Crystal record: FeSbSe4 (P-6m2)

FeSbSe4 was derived from FeTaS4 (P-6m2; itself made from MoS2 by substitution) by replacing S by Se, then replacing Ta by Sb.

Method
rev-vdW-DF2: plane-wave DFT (VASP), gave the structure

Computing times, on virtual CPUs of a shared server
Method | k-points | One run
rev-vdW-DF2 (VASP) | 13×13×3 | 2.9 min on 6 CPUs
One run is the wall time to compute the 6-atom cell from scratch, at fixed geometry with those k-points, plus any analysis of its bands, orbitals and charges, which differs between methods.

A machine-learned potential finds that this structure, once disturbed, distorts and gains at least 8 meV per atom. The density of states is a broadened average over interpolated bands, and can be 20% or more from the value at the Fermi level itself. The spins were started parallel, and another order may lie lower.

Structure
The crystal is hexagonal (P-6m2). Its primitive cell in POSCAR format:
FeSbSe4
1.0
-1.7819 3.0864 0
-1.7819 -3.0864 0
0 0 12.1582
Se Fe Sb
4 1 1
Direct
0.6667 0.3333 0.3874
0.3333 0.6667 0.1573
0.6667 0.3333 0.6126
0.3333 0.6667 0.8427
0.3333 0.6667 0.5
0.6667 0.3333 0

Properties
Property | rev-vdW-DF2
Formation energy (eV/atom) | −0.045
Spin moment per atom (μB) | 0.30
Volume per atom (Å³) | 22.29
Density of states at E_F (states/eV per atom) | 0.61

It has no band gap in rev-vdW-DF2, and the states at the Fermi level are mainly Fe d and Se p.